Relaxed structures: Au6LiAg

In Au6LiAg, every Li atom was replaced by Pd or Cd. Each began in the structure of Au6LiAg, and the atoms and the lattice relaxed within its symmetry.

Au6LiAg (Cmmm), relaxed in r2SCAN+D3(BJ)-ATM (our DFT code):
{"group": "Cmmm", "cell": {"a": 5.698, "b": 8.236, "c": 5.731}, "sites": [["Ag", "2c", 0, 0.5, 0.5], ["Au", "2b", 0, 0.5, 0], ["Au", "2d", 0, 0, 0.5], ["Au", "8m", 0.25, 0.25, 0.2458], ["Li", "2a", 0, 0, 0]]}

Au6LiAg (Cmmm), relaxed in HSE12 (our DFT code):
{"group": "Cmmm", "cell": {"a": 5.69, "b": 8.301, "c": 5.795}, "sites": [["Ag", "2c", 0, 0.5, 0.5], ["Au", "2b", 0, 0.5, 0], ["Au", "2d", 0, 0, 0.5], ["Au", "8m", 0.25, 0.25, 0.2459], ["Li", "2a", 0, 0, 0]]}

Au6LiAg (Cmmm), relaxed in vdW-DF-cx (SIESTA):
{"group": "Cmmm", "cell": {"a": 5.727, "b": 8.272, "c": 5.737}, "sites": [["Ag", "2c", 0, 0.5, 0.5], ["Au", "2b", 0, 0.5, 0], ["Au", "2d", 0, 0, 0.5], ["Au", "8m", 0.25, 0.25, 0.2461], ["Li", "2a", 0, 0, 0]]}

Au6AgPd (Cmmm), relaxed in PBEsol (our DFT code):
{"group": "Cmmm", "cell": {"a": 5.71, "b": 8.154, "c": 5.701}, "sites": [["Ag", "2c", 0, 0.5, 0.5], ["Au", "2b", 0, 0.5, 0], ["Au", "2d", 0, 0, 0.5], ["Au", "8m", 0.25, 0.25, 0.2484], ["Pd", "2a", 0, 0, 0]]}

Au6AgPd (Cmmm), relaxed in HSE06 (our DFT code):
{"group": "Cmmm", "cell": {"a": 5.747, "b": 8.347, "c": 5.73}, "sites": [["Ag", "2c", 0, 0.5, 0.5], ["Au", "2b", 0, 0.5, 0], ["Au", "2d", 0, 0, 0.5], ["Au", "8m", 0.25, 0.25, 0.2481], ["Pd", "2a", 0, 0, 0]]}

Au6AgPd (Cmmm), relaxed in HSE12 (our DFT code):
{"group": "Cmmm", "cell": {"a": 5.767, "b": 8.317, "c": 5.731}, "sites": [["Ag", "2c", 0, 0.5, 0.5], ["Au", "2b", 0, 0.5, 0], ["Au", "2d", 0, 0, 0.5], ["Au", "8m", 0.25, 0.25, 0.2481], ["Pd", "2a", 0, 0, 0]]}

Au6CdAg (Cmmm), relaxed in PBEsol (our DFT code):
{"group": "Cmmm", "cell": {"a": 5.774, "b": 8.207, "c": 5.805}, "sites": [["Ag", "2c", 0, 0.5, 0.5], ["Au", "2b", 0, 0.5, 0], ["Au", "2d", 0, 0, 0.5], ["Au", "8m", 0.25, 0.25, 0.2514], ["Cd", "2a", 0, 0, 0]]}

Au6CdAg (Cmmm), relaxed in r2SCAN+D3(BJ)-ATM (our DFT code):
{"group": "Cmmm", "cell": {"a": 5.808, "b": 8.279, "c": 5.843}, "sites": [["Ag", "2c", 0, 0.5, 0.5], ["Au", "2b", 0, 0.5, 0], ["Au", "2d", 0, 0, 0.5], ["Au", "8m", 0.25, 0.25, 0.2511], ["Cd", "2a", 0, 0, 0]]}

Au6CdAg (Cmmm), relaxed in HSE06 (our DFT code):
{"group": "Cmmm", "cell": {"a": 5.843, "b": 8.327, "c": 5.87}, "sites": [["Ag", "2c", 0, 0.5, 0.5], ["Au", "2b", 0, 0.5, 0], ["Au", "2d", 0, 0, 0.5], ["Au", "8m", 0.25, 0.25, 0.251], ["Cd", "2a", 0, 0, 0]]}

Au6CdAg (Cmmm), relaxed in HSE12 (our DFT code):
{"group": "Cmmm", "cell": {"a": 5.841, "b": 8.33, "c": 5.867}, "sites": [["Ag", "2c", 0, 0.5, 0.5], ["Au", "2b", 0, 0.5, 0], ["Au", "2d", 0, 0, 0.5], ["Au", "8m", 0.25, 0.25, 0.2509], ["Cd", "2a", 0, 0, 0]]}

Au6CdAg (Cmmm), relaxed in vdW-DF-cx (SIESTA):
{"group": "Cmmm", "cell": {"a": 5.832, "b": 8.296, "c": 5.859}, "sites": [["Ag", "2c", 0, 0.5, 0.5], ["Au", "2b", 0, 0.5, 0], ["Au", "2d", 0, 0, 0.5], ["Au", "8m", 0.25, 0.25, 0.2515], ["Cd", "2a", 0, 0, 0]]}

Au6AgPd (Cmmm), held on the lattice of Au6LiAg, relaxed in r2SCAN (our DFT code):
{"group": "Cmmm", "cell": {"a": 5.724, "b": 8.26, "c": 5.751}, "sites": [["Ag", "2c", 0, 0.5, 0.5], ["Au", "2b", 0, 0.5, 0], ["Au", "2d", 0, 0, 0.5], ["Au", "8m", 0.25, 0.25, 0.2483], ["Pd", "2a", 0, 0, 0]]}

Au6AgPd (Cmmm), held on the lattice of Au6LiAg, relaxed in PBEsol (our DFT code):
{"group": "Cmmm", "cell": {"a": 5.661, "b": 8.218, "c": 5.668}, "sites": [["Ag", "2c", 0, 0.5, 0.5], ["Au", "2b", 0, 0.5, 0], ["Au", "2d", 0, 0, 0.5], ["Au", "8m", 0.25, 0.25, 0.2485], ["Pd", "2a", 0, 0, 0]]}

Au6AgPd (Cmmm), held on the lattice of Au6LiAg, relaxed in HSE06 (our DFT code):
{"group": "Cmmm", "cell": {"a": 5.692, "b": 8.303, "c": 5.79}, "sites": [["Ag", "2c", 0, 0.5, 0.5], ["Au", "2b", 0, 0.5, 0], ["Au", "2d", 0, 0, 0.5], ["Au", "8m", 0.25, 0.25, 0.2479], ["Pd", "2a", 0, 0, 0]]}

Au6AgPd (Cmmm), held on the lattice of Au6LiAg, relaxed in HSE12 (our DFT code):
{"group": "Cmmm", "cell": {"a": 5.69, "b": 8.303, "c": 5.794}, "sites": [["Ag", "2c", 0, 0.5, 0.5], ["Au", "2b", 0, 0.5, 0], ["Au", "2d", 0, 0, 0.5], ["Au", "8m", 0.25, 0.25, 0.2479], ["Pd", "2a", 0, 0, 0]]}
